Relaxed structures: RbGa3

In RbGa3, one Ga atom in 18 (4-fold site) was replaced by Si or Sn. All runs used one cell of 24 atoms, in which the atoms and the lattice relaxed.

RbGa3 (F222), relaxed in PBE (GPAW):
{"group": "F222", "cell": {"a": 9.09, "b": 9.097, "c": 15.252}, "sites": [["Ga", "4b", 0, 0, 0.5], ["Ga", "16k", 0.1044, 0.1043, 0.777], ["Ga", "16k", 0.1535, 0.1531, 0.6076], ["Rb", "4a", 0, 0, 0], ["Rb", "8h", 0.25, 0.25, 0.1277]]}

Si substituting for Ga (4-fold site) in RbGa3 (F222), 1 in 18, relaxed in PBE (GPAW):
{"group": "C222", "cell": {"a": 9.111, "b": 15.227, "c": 9.107}, "sites": [["Ga", "2b", 0, 0.5, 0], ["Ga", "8l", 0.1035, 0.2239, 0.8947], ["Ga", "8l", 0.1036, 0.2771, 0.6022], ["Ga", "8l", 0.1524, 0.1079, 0.6488], ["Ga", "8l", 0.1556, 0.3933, 0.8458], ["Rb", "2a", 0, 0, 0], ["Rb", "2c", 0, 0.5, 0.5], ["Rb", "8l", 0.2478, 0.3719, 0.2475], ["Si", "2d", 0, 0, 0.5]]}

Sn substituting for Ga (4-fold site) in RbGa3 (F222), 1 in 18, relaxed in PBE (GPAW) (doubtful):
{"group": "C222", "cell": {"a": 9.221, "b": 15.457, "c": 9.201}, "sites": [["Ga", "2b", 0, 0.5, 0], ["Ga", "8l", 0.102, 0.2778, 0.6039], ["Ga", "8l", 0.104, 0.2239, 0.898], ["Ga", "8l", 0.1483, 0.3909, 0.8501], ["Ga", "8l", 0.1591, 0.1145, 0.6604], ["Rb", "2a", 0, 0, 0], ["Rb", "2c", 0, 0.5, 0.5], ["Rb", "8l", 0.2477, 0.3718, 0.2473], ["Sn", "2d", 0, 0, 0.5]]}
